Relaxed structures: Cu2ZnGeS4

Shear strain was applied to Cu2ZnGeS4 between [001] and [100]. The strain is the decrease of the right angle between them, in hundredths of a radian. Only the atoms relaxed in the strained cells.

Cu2ZnGeS4 (I-42m), relaxed in r2SCAN (VASP):
{"group": "I-42m", "cell": {"a": 5.279, "c": 10.625}, "sites": [["Cu", "4d", 0, 0.5, 0.25], ["Ge", "2b", 0, 0, 0.5], ["S", "8i", 0.2421, 0.2421, 0.6269], ["Zn", "2a", 0, 0, 0]]}

Cu2ZnGeS4 (I-42m), relaxed in PBEsol+D3(BJ) (GPAW):
{"group": "I-42m", "cell": {"a": 5.214, "c": 10.462}, "sites": [["Cu", "4d", 0, 0.5, 0.25], ["Ge", "2b", 0, 0, 0.5], ["S", "8i", 0.2448, 0.2448, 0.6285], ["Zn", "2a", 0, 0, 0]]}

Cu2ZnGeS4 (I-42m), relaxed in LAK (VASP):
{"group": "I-42m", "cell": {"a": 5.353, "c": 10.859}, "sites": [["Cu", "4d", 0, 0.5, 0.25], ["Ge", "2b", 0, 0, 0.5], ["S", "8i", 0.2412, 0.2412, 0.6251], ["Zn", "2a", 0, 0, 0]]}

Cu2ZnGeS4 (I-42m), +1.5% shear strain between [001] and [100], relaxed in r2SCAN (VASP):
{"group": "C2", "cell": {"a": 11.793, "b": 5.279, "c": 5.279, "beta": 115.73}, "sites": [["Cu", "4c", 0.25, 0.9978, 0.7505], ["Ge", "2b", 0, 0.4996, 0.5], ["S", "4c", 0.1267, 0.2594, 0.8684], ["S", "4c", 0.1271, 0.7436, 0.3845], ["Zn", "2a", 0, 0.9987, 0]]}

Cu2ZnGeS4 (I-42m), +1.5% shear strain between [001] and [100], relaxed in PBEsol (VASP):
{"group": "C2", "cell": {"a": 11.705, "b": 5.257, "c": 5.257, "beta": 115.83}, "sites": [["Cu", "4c", 0.25, 0.9981, 0.7504], ["Ge", "2b", 0, 0.4994, 0.5], ["S", "4c", 0.1283, 0.2579, 0.8717], ["S", "4c", 0.1287, 0.7451, 0.3848], ["Zn", "2a", 0, 0.9984, 0]]}

Cu2ZnGeS4 (I-42m), +1.5% shear strain between [001] and [100], relaxed in PBEsol+D3(BJ) (GPAW):
{"group": "C2", "cell": {"a": 11.619, "b": 5.214, "c": 5.214, "beta": 115.8}, "sites": [["Cu", "4c", 0.25, 0.9978, 0.7505], ["Ge", "2b", 0, 0.4995, 0.5], ["S", "4c", 0.1282, 0.2569, 0.8727], ["S", "4c", 0.1287, 0.7465, 0.3835], ["Zn", "2a", 0, 0.9983, 0]]}

Cu2ZnGeS4 (I-42m), +3% shear strain between [001] and [100], relaxed in r2SCAN (VASP):
{"group": "C2", "cell": {"a": 11.722, "b": 5.279, "c": 5.279, "beta": 115.04}, "sites": [["Cu", "4c", 0.2498, 0.9957, 0.7509], ["Ge", "2b", 0, 0.4992, 0.5], ["S", "4c", 0.1265, 0.261, 0.8678], ["S", "4c", 0.1273, 0.745, 0.3842], ["Zn", "2a", 0, 0.9973, 0]]}

Cu2ZnGeS4 (I-42m), +3% shear strain between [001] and [100], relaxed in PBEsol (VASP):
{"group": "C2", "cell": {"a": 11.635, "b": 5.257, "c": 5.258, "beta": 115.13}, "sites": [["Cu", "4c", 0.2499, 0.9961, 0.7508], ["Ge", "2b", 0, 0.4989, 0.5], ["S", "4c", 0.1281, 0.2595, 0.8713], ["S", "4c", 0.1289, 0.7466, 0.3847], ["Zn", "2a", 0, 0.9967, 0]]}

Cu2ZnGeS4 (I-42m), +3% shear strain between [001] and [100], relaxed in PBEsol+D3(BJ) (GPAW):
{"group": "C2", "cell": {"a": 11.549, "b": 5.214, "c": 5.215, "beta": 115.11}, "sites": [["Cu", "4c", 0.2499, 0.9955, 0.751], ["Ge", "2b", 0, 0.499, 0.5], ["S", "4c", 0.128, 0.2586, 0.8721], ["S", "4c", 0.1289, 0.7481, 0.3833], ["Zn", "2a", 0, 0.9966, 0]]}

Cu2ZnGeS4 (I-42m), +4.5% shear strain between [001] and [100], relaxed in r2SCAN (VASP):
{"group": "C2", "cell": {"a": 11.652, "b": 5.279, "c": 5.28, "beta": 114.34}, "sites": [["Cu", "4c", 0.2499, 0.9937, 0.7515], ["Ge", "2b", 0, 0.4988, 0.5], ["S", "4c", 0.1263, 0.2625, 0.8672], ["S", "4c", 0.1275, 0.7466, 0.384], ["Zn", "2a", 0, 0.9958, 0]]}

Cu2ZnGeS4 (I-42m), +4.5% shear strain between [001] and [100], relaxed in PBEsol (VASP):
{"group": "C2", "cell": {"a": 11.565, "b": 5.257, "c": 5.258, "beta": 114.44}, "sites": [["Cu", "4c", 0.2498, 0.994, 0.7513], ["Ge", "2b", 0, 0.4984, 0.5], ["S", "4c", 0.1279, 0.2611, 0.8707], ["S", "4c", 0.1291, 0.7481, 0.3844], ["Zn", "2a", 0, 0.9952, 0]]}

Cu2ZnGeS4 (I-42m), +4.5% shear strain between [001] and [100], relaxed in PBEsol+D3(BJ) (GPAW):
{"group": "C2", "cell": {"a": 11.48, "b": 5.214, "c": 5.215, "beta": 114.41}, "sites": [["Cu", "4c", 0.2498, 0.9933, 0.7514], ["Ge", "2b", 0, 0.4985, 0.5], ["S", "4c", 0.1278, 0.2603, 0.8716], ["S", "4c", 0.1291, 0.7497, 0.3831], ["Zn", "2a", 0, 0.9949, 0]]}

Cu2ZnGeS4 (I-42m), +4.5% shear strain between [001] and [100], relaxed in LAK (VASP):
{"group": "C2", "cell": {"a": 11.89, "b": 5.353, "c": 5.355, "beta": 114.16}, "sites": [["Cu", "4c", 0.2487, 0.9947, 0.7512], ["Ge", "2b", 0, 0.4986, 0.5], ["S", "4c", 0.1244, 0.2635, 0.8649], ["S", "4c", 0.1257, 0.7448, 0.3829], ["Zn", "2a", 0, 0.9954, 0]]}
